Relaxed structures: TaVC2

In TaVC2 at 3 GPa, every V atom was replaced by Ti or Mo. Each began in the structure of TaVC2, and the atoms and the lattice relaxed at 3 GPa within its symmetry.

TaTiC2 (P-6m2), at 3 GPa, relaxed in PBEsol (GPAW):
{"group": "P-6m2", "cell": {"a": 3.092, "c": 5.009}, "sites": [["C", "2g", 0, 0, 0.2576], ["Ta", "1c", "1/3", "2/3", 0], ["Ti", "1f", "2/3", "1/3", 0.5]]}

TaMoC2 (P-6m2), at 3 GPa, relaxed in PBEsol (GPAW):
{"group": "P-6m2", "cell": {"a": 2.982, "c": 5.388}, "sites": [["C", "2g", 0, 0, 0.2593], ["Mo", "1f", "2/3", "1/3", 0.5], ["Ta", "1c", "1/3", "2/3", 0]]}
